Monoclinic Sr5Re5Si6 from first principles

Sr5Re5Si6 was built from Sr5Mo5Si6 (Cm; itself made from Sr5Si3 by substitution) by replacing Mo by Re.

PBEsol: plane-wave DFT, gave the structure
r2SCAN: meta-GGA DFT, at the PBEsol geometry

Computing times, on virtual CPUs of a shared Intel Xeon (Granite Rapids) server
Method | k-points | One run
PBEsol | 5×5×6 | 82 s on 2 CPUs
r2SCAN | 5×5×6 | 6.1 min on 2 CPUs
One run is the wall time to compute the 16-atom cell from scratch, at fixed geometry with those k-points, plus any analysis of its bands, orbitals and charges, which differs between methods.

An atom moved by 0.9 Å as the cell relaxed, so its bonds may not be those that it was built with. A machine-learned potential finds that this structure, once disturbed, distorts and gains at least 93 meV per atom. The density of states is a broadened average over interpolated bands, and can be 20% or more from the value at the Fermi level itself.

data_Sr5Re5Si6
_symmetry_space_group_name_H-M 'Cm'
_symmetry_Int_Tables_number 8
_cell_length_a 11.043
_cell_length_b 12.487
_cell_length_c 7.201
_cell_angle_alpha 90
_cell_angle_beta 130.29
_cell_angle_gamma 90
loop_
_atom_site_label
_atom_site_fract_x
_atom_site_fract_y
_atom_site_fract_z
Si1 0.3512 0 0.2705
Si2 0.0638 0 0.5449
Si3 0.789 0 0.3976
Si4 0.585 0 0.7124
Si5 0.0384 0.3017 0.0754
Sr1 0.3238 0.3362 0.1091
Sr2 0.3306 0.1817 0.5397
Sr3 0.9957 0 0.9234
Re1 0.0996 0.4016 0.4168
Re2 0.2978 0.0955 0.9342
Re3 0.5349 0 0.0008

In PBEsol it is unstable against its elements.

Method | Formation energy (eV/atom) | Volume per atom (Å³) | Density of states within 0.4 eV of E_F (states/eV per atom)
PBEsol | 0.109 | 23.67 | 0.62
r2SCAN | n/a | n/a | 0.54

It has no band gap in PBEsol, and the states at the Fermi level are mainly Re d. The machine-learned potential SevenNet-l3i5 has no result, as it relaxes the parent to another structure.